Relaxed structures: TaRhP

Films of TaRhP with (001) faces were cut to different thicknesses. Each has the bulk's composition, and bare surfaces. The in-plane lattice was held at the bulk's, and all atoms relaxed.

TaRhP (Pnma), relaxed in r2SCAN+D3(BJ)-ATM:
{"group": "Pnma", "cell": {"a": 6.29, "b": 3.726, "c": 7.148}, "sites": [["P", "4c", 0.2355, 0.75, 0.6267], ["Rh", "4c", 0.149, 0.25, 0.4367], ["Ta", "4c", 0.0301, 0.25, 0.8342]]}

The (001) surface of TaRhP (Pnma), 3.6 Å film, relaxed in r2SCAN:
6
Lattice="6.3066 0 0 0 3.7352 0 0 0 15.3947" pbc="T T F"
P 4.951 0.934 6.638
Ta 2.976 2.801 6.787
Rh 0.918 0.934 7.539
Rh 5.388 2.801 7.856
Ta 3.33 0.934 8.608
P 1.356 2.801 8.757

The (001) surface of TaRhP (Pnma), 3.6 Å film, relaxed in PBEsol:
6
Lattice="6.2379 0 0 0 3.7426 0 0 0 15.3947" pbc="T T F"
P 4.89 0.936 6.628
Ta 2.933 2.807 6.786
Rh 0.911 0.936 7.546
Rh 5.327 2.807 7.849
Ta 3.305 0.936 8.609
P 1.348 2.807 8.766

The (001) surface of TaRhP (Pnma), 3.6 Å film, relaxed in r2SCAN+D3(BJ)-ATM:
6
Lattice="6.2908 0 0 0 3.7257 0 0 0 15.3947" pbc="T T F"
P 4.938 0.931 6.633
Ta 2.967 2.794 6.784
Rh 0.916 0.931 7.534
Rh 5.374 2.794 7.861
Ta 3.323 0.931 8.611
P 1.353 2.794 8.761

The (001) surface of TaRhP (Pnma), 7.1 Å film, relaxed in r2SCAN:
12
Lattice="6.3066 0 0 0 3.7352 0 0 0 18.9591" pbc="T T F"
P 4.84 0.934 6.654
Ta 3.038 2.801 6.685
Rh 0.919 0.934 7.286
Rh 5.347 2.801 8.223
P 1.438 2.801 8.57
Ta 3.338 0.934 8.872
Ta 0.185 0.934 10.087
P 4.591 2.801 10.389
Rh 2.193 2.801 10.736
Rh 4.072 0.934 11.673
P 1.687 0.934 12.305
Ta 6.191 2.801 12.274

The (001) surface of TaRhP (Pnma), 7.1 Å film, relaxed in PBEsol:
12
Lattice="6.2379 0 0 0 3.7426 0 0 0 18.9591" pbc="T T F"
P 4.785 0.936 6.683
Ta 2.987 2.807 6.696
Rh 0.917 0.936 7.291
Rh 5.295 2.807 8.205
P 1.425 2.807 8.588
Ta 3.305 0.936 8.894
Ta 0.186 0.936 10.065
P 4.544 2.807 10.371
Rh 2.176 2.807 10.754
Rh 4.036 0.936 11.668
P 1.666 0.936 12.276
Ta 6.106 2.807 12.263

The (001) surface of TaRhP (Pnma), 7.1 Å film, relaxed in r2SCAN+D3(BJ)-ATM:
12
Lattice="6.2908 0 0 0 3.7257 0 0 0 18.9591" pbc="T T F"
P 4.828 0.931 6.659
Ta 3.026 2.794 6.684
Rh 0.917 0.931 7.285
Rh 5.335 2.794 8.223
P 1.435 2.794 8.573
Ta 3.331 0.931 8.876
Ta 0.185 0.931 10.083
P 4.58 2.794 10.386
Rh 2.19 2.794 10.736
Rh 4.062 0.931 11.674
P 1.683 0.931 12.3
Ta 6.172 2.794 12.275

The (001) surface of TaRhP (Pnma), 10.7 Å film, relaxed in r2SCAN:
18
Lattice="6.3066 0 0 0 3.7352 0 0 0 22.5234" pbc="T T F"
P 4.869 0.934 6.605
Ta 3.052 2.801 6.69
Rh 0.913 0.934 7.26
Rh 5.36 2.801 8.211
P 1.449 2.801 8.554
Ta 3.375 0.934 8.823
Ta 0.162 0.934 10.016
P 4.652 2.801 10.381
Rh 2.227 2.801 10.794
Rh 4.08 0.934 11.729
P 1.655 0.934 12.142
Ta 6.145 2.801 12.507
Ta 2.931 2.801 13.7
P 4.858 0.934 13.969
Rh 0.947 0.934 14.312
Rh 5.394 2.801 15.264
Ta 3.254 0.934 15.833
P 1.437 2.801 15.918

The (001) surface of TaRhP (Pnma), 10.7 Å film, relaxed in PBEsol:
18
Lattice="6.2379 0 0 0 3.7426 0 0 0 22.5234" pbc="T T F"
P 4.811 0.936 6.651
Ta 3 2.807 6.703
Rh 0.914 0.936 7.274
Rh 5.301 2.807 8.205
P 1.433 2.807 8.575
Ta 3.342 0.936 8.861
Ta 0.162 0.936 10.014
P 4.608 2.807 10.383
Rh 2.208 2.807 10.8
Rh 4.03 0.936 11.723
P 1.63 0.936 12.14
Ta 6.076 2.807 12.509
Ta 2.896 2.807 13.662
P 4.805 0.936 13.948
Rh 0.937 0.936 14.319
Rh 5.324 2.807 15.25
Ta 3.238 0.936 15.82
P 1.427 2.807 15.872

The (001) surface of TaRhP (Pnma), 10.7 Å film, relaxed in r2SCAN+D3(BJ)-ATM:
18
Lattice="6.2908 0 0 0 3.7257 0 0 0 22.5234" pbc="T T F"
P 4.855 0.931 6.614
Ta 3.038 2.794 6.693
Rh 0.909 0.931 7.262
Rh 5.344 2.794 8.215
P 1.443 2.794 8.561
Ta 3.365 0.931 8.833
Ta 0.162 0.931 10.019
P 4.641 2.794 10.383
Rh 2.223 2.794 10.797
Rh 4.068 0.931 11.727
P 1.65 0.931 12.141
Ta 6.128 2.794 12.505
Ta 2.926 2.794 13.69
P 4.848 0.931 13.962
Rh 0.947 0.931 14.308
Rh 5.381 2.794 15.261
Ta 3.252 0.931 15.83
P 1.436 2.794 15.91

The (001) surface of TaRhP (Pnma), 14.3 Å film, relaxed in r2SCAN:
24
Lattice="6.3066 0 0 0 3.7352 0 0 0 26.0877" pbc="T T F"
P 4.868 0.934 6.6
Ta 3.028 2.801 6.69
Rh 0.909 0.934 7.249
Rh 5.349 2.801 8.196
P 1.431 2.801 8.546
Ta 3.373 0.934 8.816
Ta 0.172 0.934 10.011
P 4.65 2.801 10.36
Rh 2.214 2.801 10.798
Rh 4.078 0.934 11.706
P 1.648 0.934 12.153
Ta 6.12 2.801 12.46
Ta 2.966 2.801 13.628
P 4.801 0.934 13.935
Rh 0.924 0.934 14.382
Rh 5.367 2.801 15.29
P 1.496 2.801 15.727
Ta 3.325 0.934 16.076
Ta 0.22 0.934 17.271
P 4.584 2.801 17.542
Rh 2.196 2.801 17.892
Rh 4.063 0.934 18.839
Ta 6.182 2.801 19.398
P 1.715 0.934 19.488

The (001) surface of TaRhP (Pnma), 14.3 Å film, relaxed in PBEsol:
24
Lattice="6.2379 0 0 0 3.7426 0 0 0 26.0877" pbc="T T F"
P 4.809 0.936 6.649
Ta 2.982 2.807 6.71
Rh 0.91 0.936 7.268
Rh 5.293 2.807 8.199
P 1.418 2.807 8.576
Ta 3.338 0.936 8.86
Ta 0.17 0.936 10.014
P 4.604 2.807 10.371
Rh 2.197 2.807 10.812
Rh 4.03 0.936 11.714
P 1.625 0.936 12.148
Ta 6.053 2.807 12.472
Ta 2.934 2.807 13.615
P 4.744 0.936 13.939
Rh 0.912 0.936 14.373
Rh 5.316 2.807 15.275
P 1.485 2.807 15.717
Ta 3.289 0.936 16.074
Ta 0.219 0.936 17.228
P 4.537 2.807 17.512
Rh 2.174 2.807 17.889
Rh 4.029 0.936 18.819
P 1.69 0.936 19.439
Ta 6.101 2.807 19.378

The (001) surface of TaRhP (Pnma), 14.3 Å film, relaxed in r2SCAN+D3(BJ)-ATM:
24
Lattice="6.2908 0 0 0 3.7257 0 0 0 26.0877" pbc="T T F"
P 4.855 0.931 6.61
Ta 3.018 2.794 6.696
Rh 0.906 0.931 7.255
Rh 5.335 2.794 8.205
P 1.428 2.794 8.556
Ta 3.362 0.931 8.829
Ta 0.173 0.931 10.017
P 4.639 2.794 10.366
Rh 2.21 2.794 10.804
Rh 4.068 0.931 11.707
P 1.645 0.931 12.155
Ta 6.106 2.794 12.462
Ta 2.96 2.794 13.626
P 4.79 0.931 13.933
Rh 0.923 0.931 14.38
Rh 5.355 2.794 15.284
P 1.494 2.794 15.721
Ta 3.318 0.931 16.071
Ta 0.217 0.931 17.258
P 4.573 2.794 17.532
Rh 2.189 2.794 17.883
Rh 4.051 0.931 18.833
Ta 6.164 2.794 19.392
P 1.709 0.931 19.478
